Relaxed structures: Hg3Zn4Te7

In Hg3Zn4Te7, one Hg atom in 6 (site 1 of 3) was replaced by Al or Cd. All runs used one cell of 28 atoms, in which the atoms and the lattice relaxed.

Al substituting for Hg (site 1 of 3) in Hg3Zn4Te7 (P1), 1 in 6, relaxed in r2SCAN:
28
Lattice="0.0313 -8.8945 -0.0107 -9.7028 -2.1895 0.0197 -5.6064 2.2312 -10.1212" pbc="T T T"
Hg -8.678 -6.645 -9.366
Al -8.72 -2.195 -9.337
Te -10.273 -4.3 -8.898
Te -10.297 -0.104 -8.895
Zn -4.99 -0.007 -8.057
Zn -4.94 -4.441 -8.023
Te -6.526 -2.235 -7.803
Te -6.341 -6.667 -7.741
Zn -11.371 -8.892 -6.437
Zn -11.34 -4.375 -6.408
Te -12.787 -6.619 -6.08
Te -12.868 -2.213 -6.092
Hg -7.566 -6.659 -5.205
Hg -7.651 -2.177 -5.115
Te -9.307 -8.842 -4.806
Te -9.286 -4.461 -4.782
Zn -4.132 -4.438 -3.61
Zn -4.139 0.013 -3.623
Te -5.532 -6.664 -3.191
Te -5.545 -2.219 -3.186
Hg -10.064 -8.818 -2.075
Hg -10.224 -4.382 -2.12
Te -2.165 0.052 -1.882
Te -2.242 -4.459 -1.697
Zn -6.521 -6.612 -0.73
Zn -6.548 -2.249 -0.726
Te -7.875 -8.874 -0.271
Te -8.017 -4.444 -0.341

Al substituting for Hg (site 1 of 3) in Hg3Zn4Te7 (P1), 1 in 6, relaxed in PBEsol:
28
Lattice="0.0359 -8.8312 -0.0119 -9.6152 -2.1686 0.0166 -5.5604 2.2169 -10.026" pbc="T T T"
Hg -8.58 -6.588 -9.272
Al -8.643 -2.17 -9.248
Te -10.184 -4.285 -8.819
Te -10.211 -0.071 -8.82
Zn -4.952 -0.005 -7.977
Zn -4.904 -4.403 -7.949
Te -6.29 -6.619 -7.651
Te -6.458 -2.215 -7.709
Zn -11.266 -8.815 -6.386
Zn -11.242 -4.339 -6.357
Te -12.669 -6.566 -6.034
Te -12.746 -2.186 -6.042
Hg -7.496 -6.606 -5.128
Hg -7.588 -2.162 -5.068
Te -9.217 -8.778 -4.759
Te -9.202 -4.425 -4.739
Zn -4.089 -4.4 -3.588
Zn -4.108 0.014 -3.598
Te -5.469 -6.613 -3.161
Te -5.496 -2.201 -3.166
Hg -9.991 -8.764 -2.06
Hg -10.124 -4.357 -2.097
Te -2.147 0.036 -1.865
Te -2.202 -4.432 -1.703
Zn -6.466 -6.563 -0.726
Zn -6.495 -2.221 -0.726
Te -7.818 -8.806 -0.283
Te -7.941 -4.406 -0.339

Cd substituting for Hg (site 1 of 3) in Hg3Zn4Te7 (P1), 1 in 6, relaxed in r2SCAN:
28
Lattice="-0.0005 -8.8959 0 -9.753 -2.2245 -0.0004 -5.6467 2.2236 -10.1058" pbc="T T T"
Hg -8.771 -6.675 -9.305
Cd -8.764 -2.226 -9.309
Te -10.454 -4.441 -8.902
Te -10.455 -0.01 -8.903
Zn -4.997 -4.446 -7.987
Zn -4.997 -0.001 -7.986
Te -6.439 -6.671 -7.698
Te -6.441 -2.223 -7.701
Zn -11.439 -8.895 -6.442
Zn -11.439 -4.45 -6.441
Te -12.891 -6.673 -6.078
Te -12.89 -2.223 -6.077
Hg -7.619 -6.674 -5.127
Hg -7.625 -2.226 -5.127
Te -9.336 -8.894 -4.836
Te -9.336 -4.451 -4.836
Zn -4.161 -4.447 -3.611
Zn -4.162 0 -3.61
Te -5.581 -6.671 -3.156
Te -5.583 -2.223 -3.159
Hg -10.234 -8.898 -2.161
Hg -10.233 -4.451 -2.161
Te -2.191 -4.448 -1.857
Te -2.185 -0.001 -1.862
Zn -6.639 -6.673 -0.71
Zn -6.64 -2.223 -0.712
Te -8.076 -8.895 -0.341
Te -8.076 -4.448 -0.34

Cd substituting for Hg (site 1 of 3) in Hg3Zn4Te7 (P1), 1 in 6, relaxed in PBEsol:
28
Lattice="-0.0006 -8.8285 0.0001 -9.6583 -2.2078 0.0023 -5.589 2.2069 -10.0206" pbc="T T T"
Hg -8.685 -6.626 -9.227
Cd -8.678 -2.21 -9.228
Te -10.346 -4.408 -8.824
Te -10.347 -0.011 -8.826
Zn -4.948 -4.412 -7.921
Zn -4.948 0.001 -7.92
Te -6.377 -6.62 -7.631
Te -6.378 -2.206 -7.634
Zn -11.326 -8.828 -6.383
Zn -11.326 -4.416 -6.383
Te -12.762 -6.622 -6.024
Te -12.761 -2.206 -6.024
Hg -7.544 -6.623 -5.082
Hg -7.551 -2.209 -5.085
Te -9.24 -8.827 -4.789
Te -9.24 -4.417 -4.789
Zn -4.122 -4.413 -3.582
Zn -4.123 0 -3.582
Te -5.525 -6.62 -3.13
Te -5.528 -2.206 -3.134
Hg -10.137 -8.83 -2.141
Hg -10.137 -4.418 -2.141
Te -2.168 -4.415 -1.836
Te -2.162 -0.001 -1.843
Zn -6.575 -6.622 -0.704
Zn -6.575 -2.207 -0.707
Te -7.998 -8.828 -0.337
Te -7.998 -4.414 -0.336
